Tetragonal MnAg7 from first principles

The starting structure is a calculated one from the Alexandria database (agm005491010).

We optimised the atoms and lattice with plane-wave PBEsol in VASP, keeping the symmetry. We then ran r2SCAN (VASP) and MS-PBEl (VASP) on the result.

Computing times, on virtual CPUs of a shared Intel Xeon server
Method | k-points | One run
PBEsol (VASP) | 5×5×4 | not given
r2SCAN (VASP) | 5×5×4 | not given
MS-PBEl (VASP) | 5×5×4 | not given
PBEsol+DMFT (w2dynamics) | 8×8×8 | 9 min on 8 CPUs
One run is the wall time to compute the 16-atom cell from scratch, at fixed geometry with those k-points, plus any analysis of its bands, orbitals and charges, which differs between methods. DMFT's k-points and times are for primitive cells, which can have fewer atoms, and one run covers its bands and all the iterations of its loop.

The formation energy's elemental references include antiferromagnetic fcc Mn. MS-PBEl is a meta-GGA “made simple”, meant for molecules on metals. The density of states is a broadened average over interpolated bands, and can be 20% or more from the value at the Fermi level itself. Bulk MnAg7 was computed with one antiparallel order, which can lower its symmetry. At its relaxed geometry under PBEsol, the parallel order ends about 35 meV per magnetic atom higher, and no other order was tried.

{"space_group": "I4/mmm (No. 139)", "abc_angstrom": [5.734, 5.734, 8.003], "angles": [90, 90, 90], "sites": [["Mn", "2a", 0, 0, 0], ["Ag", "2b", 0, 0, 0.5], ["Ag", "4c", 0, 0.5, 0], ["Ag", "8f", 0.25, 0.25, 0.25]]}

Property | Method and value
Formation energy (eV/atom) | PBEsol gives 0.110
Volume per atom (Å³) | PBEsol gives 16.44
Density of states within 0.4 eV of E_F (states/eV per atom) | PBEsol gives 0.40, r2SCAN gives 0.31, MS-PBEl gives 0.31

It has no band gap in PBEsol. Dynamical mean-field theory (PBEsol+DMFT in w2dynamics; U = 6 eV and J = 0.76 eV on Mn d) describes the paramagnet at 600 K. Such results depend on U and J. The paramagnet is a metal whose carriers scatter strongly off the large moments of Mn, so no mass enhancement is given. It has unscreened d moments of up to 3.9 μB.

The machine-learned potential SevenNet-0 relaxes the crystal into a higher symmetry, or very nearly so. In PBEsol it is unstable against its elements.